YZn2Tl (Cmcm)

This crystal was derived from YZn2Al (Cmcm) by replacing Al by Tl.

Method
The geometry is from r2SCAN (VASP, 450 eV cutoff) under symmetry constraints. Values from PBEsol (VASP) and the machine-learned potential PET-OMAD-S follow a separate relaxation.

Computing times, on virtual CPUs of a shared Intel Xeon server
Method | k-points | One run
r2SCAN (VASP) | 9×9×5 | not given
r2SCAN (GPAW) | 9×9×5 | 3.9 min on 8 CPUs
PBEsol (VASP) | 9×9×5 | not given
TM (VASP) | 9×9×5 | not given
PET-OMAD-S | n/a | under 1 s on 1 CPU
One run is the wall time to compute the 8-atom cell from scratch, at fixed geometry with those k-points, plus any analysis of its bands, orbitals and charges, which differs between methods.

The density of states is a broadened average over interpolated bands, and can be 20% or more from the value at the Fermi level itself.

Structure
The crystal is orthorhombic (Cmcm). Its primitive cell in extended XYZ format, in Å:
8
Lattice="2.2807 -5.3751 0 2.2807 5.3751 0 0 0 6.7087" pbc="T T T"
Tl 2.281 3.166 1.677
Tl 2.281 -3.166 5.032
Zn 2.281 -1.16 0.39
Zn 2.281 1.16 6.319
Zn 2.281 1.16 3.744
Zn 2.281 -1.16 2.964
Y 2.281 -4.409 1.677
Y 2.281 4.409 5.032

Properties
Property | Method and value
Formation energy (eV/atom) | r2SCAN gives −0.331, PBEsol gives −0.311, PET-OMAD-S gives −0.323
Volume per atom (Å³) | r2SCAN gives 20.56, PBEsol gives 20.00, PET-OMAD-S gives 20.02
Density of states at E_F (states/eV per atom) | r2SCAN gives 0.34, PBEsol gives 0.36

It has no band gap in r2SCAN.

Stability
At 0 K, PET-OMAD-S finds it unstable against strain.